Crystal record: AsNbS4 (P-6m2)

AsNbS4 was modelled from SbNbS4 (P-6m2; itself made from WS2 by substitution) by replacing Sb by As.

GPAW relaxed the cell in PBE+D3(BJ), with GPAW's PBE PAW data sets, plane waves to 550 eV, Gaussian smearing of 0.1 eV, D3(BJ) dispersion.

Computing times, on virtual CPUs of a shared server
Method | k-points | One run
PBE+D3(BJ) (GPAW) | 13×13×3 | 74 s on 2 CPUs
r2SCAN+rVV10 (VASP) | 13×13×3 | not given
One run is the wall time to compute the 6-atom cell from scratch, at fixed geometry with those k-points, plus any analysis of its bands, orbitals and charges, which differs between methods.

A machine-learned potential finds that this structure, once disturbed, distorts and gains at least 64 meV per atom. The density of states is a broadened average over interpolated bands, and can be 20% or more from the value at the Fermi level itself. The formation energy's elemental references include the S8 molecule.

The crystal is hexagonal (P-6m2). Its primitive cell in POSCAR format:
AsNbS4
1.0
3.3026 0 0
-1.6513 2.8602 0
0 0 12.1033
S Nb As
4 1 1
Direct
0 0 0.3644
0.3333 0.6667 0.8707
0 0 0.6356
0.3333 0.6667 0.1293
0 0 0
0.3333 0.6667 0.5

Method | Formation energy (eV/atom) | Volume per atom (Å³) | Density of states at E_F (states/eV per atom)
PBE+D3(BJ) | −0.502 | 19.05 | 0.67

It has no band gap in PBE+D3(BJ), and the states at the Fermi level are mainly S p and Nb d.